Relaxed structures: Cr7Ga3

A uniaxial stress strained Cr7Ga3 along [010]. Positive strain is tensile. Indices refer to the conventional cell of the ordered crystal (C2/m). The atoms and the rest of the lattice relaxed, so that the only stress is the imposed one.

Cr7Ga3 (C2/m), spin-polarized, relaxed in PBEsol (doubtful):
{"group": "C2/m", "cell": {"a": 12.811, "b": 4.009, "c": 5.056, "beta": 106.33}, "sites": [["Cr", "2a", 0, 0, 0], ["Cr", "4i", 0.088, 0.5, 0.8723], ["Cr", "4i", 0.1169, 0.5, 0.391], ["Cr", "4i", 0.1992, 0, 0.625], ["Ga", "2c", 0, 0, 0.5], ["Ga", "4i", 0.2039, 0, 0.1361]]}

Cr7Ga3 (C2/m), +1.5% uniaxial strain along [010], spin-polarized, relaxed in PBEsol (doubtful):
{"group": "C2/m", "cell": {"a": 12.768, "b": 4.069, "c": 5.043, "beta": 106.66}, "sites": [["Cr", "2a", 0, 0, 0], ["Cr", "4i", 0.0883, 0.5, 0.8747], ["Cr", "4i", 0.1165, 0.5, 0.3921], ["Cr", "4i", 0.1998, 0, 0.6261], ["Ga", "2c", 0, 0, 0.5], ["Ga", "4i", 0.2045, 0, 0.1373]]}

Cr7Ga3 (C2/m), +3% uniaxial strain along [010], spin-polarized, relaxed in PBEsol (doubtful):
{"group": "C2/m", "cell": {"a": 12.73, "b": 4.129, "c": 5.031, "beta": 106.94}, "sites": [["Cr", "2a", 0, 0, 0], ["Cr", "4i", 0.0886, 0.5, 0.8764], ["Cr", "4i", 0.116, 0.5, 0.3925], ["Cr", "4i", 0.2003, 0, 0.6271], ["Ga", "2c", 0, 0, 0.5], ["Ga", "4i", 0.2051, 0, 0.1384]]}

Cr7Ga3 (C2/m), +4.5% uniaxial strain along [010], spin-polarized, relaxed in PBEsol (doubtful):
{"group": "C2/m", "cell": {"a": 12.696, "b": 4.189, "c": 5.02, "beta": 107.2}, "sites": [["Cr", "2a", 0, 0, 0], ["Cr", "4i", 0.0888, 0.5, 0.878], ["Cr", "4i", 0.1155, 0.5, 0.3926], ["Cr", "4i", 0.2008, 0, 0.6281], ["Ga", "2c", 0, 0, 0.5], ["Ga", "4i", 0.2057, 0, 0.1393]]}

Cr7Ga3 (C2/m), +4.5% uniaxial strain along [010], other dimensions held, spin-polarized, relaxed in PBEsol (doubtful):
{"group": "C2/m", "cell": {"a": 12.811, "b": 4.189, "c": 5.056, "beta": 106.33}, "sites": [["Cr", "2a", 0, 0, 0], ["Cr", "4i", 0.0889, 0.5, 0.8786], ["Cr", "4i", 0.116, 0.5, 0.3939], ["Cr", "4i", 0.2003, 0, 0.6289], ["Ga", "2c", 0, 0, 0.5], ["Ga", "4i", 0.2051, 0, 0.1405]]}

Cr7Ga3 (C2/m), +4.5% uniaxial strain along [010], other dimensions held, spin-polarized, relaxed in r2SCAN (doubtful):
{"group": "C2/m", "cell": {"a": 13.191, "b": 4.422, "c": 5.26, "beta": 106.39}, "sites": [["Cr", "2a", 0, 0, 0], ["Cr", "4i", 0.101, 0.5, 0.8549], ["Cr", "4i", 0.1062, 0.5, 0.3631], ["Cr", "4i", 0.2031, 0, 0.6462], ["Ga", "2c", 0, 0, 0.5], ["Ga", "4i", 0.2001, 0, 0.1519]]}
